Relaxed structures: Ba3Sc2ZrO9

In Ba3Sc2ZrO9, every Ba atom was replaced by Ca or Sr. Each began in the structure of Ba3Sc2ZrO9, and the atoms and the lattice relaxed within its symmetry.

Ba3Sc2ZrO9 (P-3m1), relaxed in PBEsol (VASP):
{"group": "P-3m1", "cell": {"a": 5.885, "c": 7.222}, "sites": [["Ba", "1a", 0, 0, 0], ["Ba", "2d", "1/3", "2/3", 0.3279], ["O", "3e", 0, 0.5, 0], ["O", "6i", 0.1663, 0.3325, 0.6665], ["Sc", "2d", "1/3", "2/3", 0.8339], ["Zr", "1b", 0, 0, 0.5]]}

Ca3Sc2ZrO9 (P-3m1), unstable to distortion according to a learned potential, relaxed in PBEsol (VASP):
{"group": "P-3m1", "cell": {"a": 5.723, "c": 7.194}, "sites": [["Ca", "1a", 0, 0, 0], ["Ca", "2d", "1/3", "2/3", 0.2534], ["O", "3e", 0, 0.5, 0], ["O", "6i", 0.1602, 0.3203, 0.6807], ["Sc", "2d", "1/3", "2/3", 0.8244], ["Zr", "1b", 0, 0, 0.5]]}

Sr3Sc2ZrO9 (P-3m1), unstable to distortion according to a learned potential, relaxed in PBEsol (VASP):
{"group": "P-3m1", "cell": {"a": 5.8, "c": 7.125}, "sites": [["O", "3e", 0, 0.5, 0], ["O", "6i", 0.1661, 0.3322, 0.6685], ["Sc", "2d", "1/3", "2/3", 0.8336], ["Sr", "1a", 0, 0, 0], ["Sr", "2d", "1/3", "2/3", 0.3198], ["Zr", "1b", 0, 0, 0.5]]}

Sr3Sc2ZrO9 (P-3m1), held on the lattice of Ba3Sc2ZrO9, relaxed in r2SCAN (VASP):
{"group": "P-3m1", "cell": {"a": 5.929, "c": 7.275}, "sites": [["O", "3e", 0, 0.5, 0], ["O", "6i", 0.1652, 0.3303, 0.6681], ["Sc", "2d", "1/3", "2/3", 0.8326], ["Sr", "1a", 0, 0, 0], ["Sr", "2d", "1/3", "2/3", 0.3164], ["Zr", "1b", 0, 0, 0.5]]}

Sr3Sc2ZrO9 (P-3m1), held on the lattice of Ba3Sc2ZrO9, relaxed in PBEsol (VASP):
{"group": "P-3m1", "cell": {"a": 5.885, "c": 7.222}, "sites": [["O", "3e", 0, 0.5, 0], ["O", "6i", 0.1652, 0.3304, 0.669], ["Sc", "2d", "1/3", "2/3", 0.8325], ["Sr", "1a", 0, 0, 0], ["Sr", "2d", "1/3", "2/3", 0.3133], ["Zr", "1b", 0, 0, 0.5]]}
